YLuSc8Ga2N12 (C2/m)

YLuSc8Ga2N12 was modelled from YSc4GaN6 (Cmmm; itself made from ScN by substitution) by replacing 50% of the Y by In in an ordered pattern, then replacing In by Lu.

The DFT code relaxed the cell in r2SCAN, with the DFT code's soft PAW datasets, plane waves to 500 eV, Gaussian smearing of 0.1 eV. A copy was also relaxed with PBEsol and the machine-learned potential PET-OMat-S.

Computing times, on virtual CPUs of a shared Intel Xeon (Granite Rapids) server
Method | k-points | Work | Runs | Total CPU time
r2SCAN | 6×6×5 | 5 cells of 24 atoms, relaxed | 41 | 2.5 h
PBEsol | 6×6×5 | 5 cells of 24 atoms, relaxed | 41 | 70 min
PET-OMat-S | n/a | 5 cells of 24 atoms, relaxed, some with phonons and elastic constants | 262 | 3.1 min
This crystal was computed as one of a series. A total includes any relaxation, mostly from another method's geometry, and further runs for band edges, spin states, other properties or references, whose cells and meshes can differ.

A machine-learned potential finds that this structure, once disturbed, distorts and gains at least 6 meV per atom.

Band gap (eV): r2SCAN gives 0.54, PBEsol gives 0.07
Formation energy (eV/atom): r2SCAN gives −1.749, PBEsol gives −1.642, PET-OMat-S gives −1.564
Volume per atom (Å³): r2SCAN gives 11.60, PBEsol gives 11.39, PET-OMat-S gives 11.79
Harmonic-mean electron mass (m_e): r2SCAN gives 0.290

In r2SCAN the gap is indirect; the valence edge is mainly N p; the conduction edge is mainly Sc d.

At 0 K, PET-OMat-S finds it unstable, with imaginary vibration at the zone centre (down to 150i cm⁻¹).

{"space_group": "C2/m (No. 12)", "abc_angstrom": [9.087, 9.08, 7.118], "angles": [90, 108.61, 90], "sites": [["N", "8j", 0.3319, 0.2502, 0.3276], ["N", "4g", 0, 0.2473, 0], ["N", "4i", 0.0849, 0, 0.3405], ["N", "4i", 0.5863, 0, 0.3442], ["N", "4i", 0.7527, 0, 0.0003], ["Sc", "4i", 0.3325, 0, 0.3328], ["Sc", "4i", 0.1661, 0, 0.6672], ["Sc", "8j", 0.0835, 0.2493, 0.3339], ["Ga", "4e", 0.25, 0.25, 0], ["Lu", "2a", 0, 0, 0], ["Y", "2b", 0, 0.5, 0]]}